Relaxed structures: TaMoS4

In TaMoS4, one S atom in 24 (site 1 of 4) was replaced by P, Sb or Bi. All runs used one cell of 36 atoms, in which the atoms and the lattice relaxed.

P substituting for S (site 1 of 4) in TaMoS4 (P-3m1), 1 in 24, relaxed in PBE+D3(BJ) (VASP):
{"group": "P31m", "cell": {"a": 5.592, "c": 23.921}, "sites": [["Mo", "1a", 0, 0, 0.6245], ["Mo", "2b", "1/3", "2/3", 0.6246], ["Mo", "3c", 0, 0.3333, 0.3751], ["P", "1a", 0, 0, 0.943], ["S", "1a", 0, 0, 0.3108], ["S", "1a", 0, 0, 0.4394], ["S", "1a", 0, 0, 0.809], ["S", "2b", "1/3", "2/3", 0.3108], ["S", "2b", "1/3", "2/3", 0.4394], ["S", "2b", "1/3", "2/3", 0.8087], ["S", "2b", "1/3", "2/3", 0.9424], ["S", "3c", 0, 0.3322, 0.0579], ["S", "3c", 0, 0.3332, 0.6888], ["S", "3c", 0, 0.3334, 0.5603], ["S", "3c", 0, 0.3338, 0.1909], ["Ta", "1a", 0, 0, 0.1247], ["Ta", "2b", "1/3", "2/3", 0.1241], ["Ta", "3c", 0, 0.3342, 0.8764]]}

Sb substituting for S (site 1 of 4) in TaMoS4 (P-3m1), 1 in 24, relaxed in PBE+D3(BJ) (VASP):
{"group": "P31m", "cell": {"a": 5.557, "c": 24.331}, "sites": [["Mo", "1a", 0, 0, 0.6221], ["Mo", "2b", "1/3", "2/3", 0.6222], ["Mo", "3c", 0, 0.3333, 0.3764], ["S", "1a", 0, 0, 0.3129], ["S", "1a", 0, 0, 0.4398], ["S", "1a", 0, 0, 0.8043], ["S", "2b", "1/3", "2/3", 0.3129], ["S", "2b", "1/3", "2/3", 0.4398], ["S", "2b", "1/3", "2/3", 0.8024], ["S", "2b", "1/3", "2/3", 0.9351], ["S", "3c", 0, 0.3321, 0.0636], ["S", "3c", 0, 0.333, 0.6856], ["S", "3c", 0, 0.3335, 0.5587], ["S", "3c", 0, 0.3342, 0.1951], ["Sb", "1a", 0, 0, 0.9664], ["Ta", "1a", 0, 0, 0.1302], ["Ta", "2b", "1/3", "2/3", 0.1289], ["Ta", "3c", 0, 0.3343, 0.8678]]}

Bi substituting for S (site 1 of 4) in TaMoS4 (P-3m1), 1 in 24, relaxed in PBE+D3(BJ) (VASP):
{"group": "P31m", "cell": {"a": 5.555, "c": 24.487}, "sites": [["Bi", "1a", 0, 0, 0.9696], ["Mo", "1a", 0, 0, 0.6211], ["Mo", "2b", "1/3", "2/3", 0.6212], ["Mo", "3c", 0, 0.3333, 0.377], ["S", "1a", 0, 0, 0.3139], ["S", "1a", 0, 0, 0.4401], ["S", "1a", 0, 0, 0.8019], ["S", "2b", "1/3", "2/3", 0.3139], ["S", "2b", "1/3", "2/3", 0.4401], ["S", "2b", "1/3", "2/3", 0.8004], ["S", "2b", "1/3", "2/3", 0.9323], ["S", "3c", 0, 0.333, 0.6842], ["S", "3c", 0, 0.3334, 0.1969], ["S", "3c", 0, 0.3335, 0.5581], ["S", "3c", 0, 0.3342, 0.0663], ["Ta", "1a", 0, 0, 0.1321], ["Ta", "2b", "1/3", "2/3", 0.1316], ["Ta", "3c", 0, 0.3338, 0.865]]}
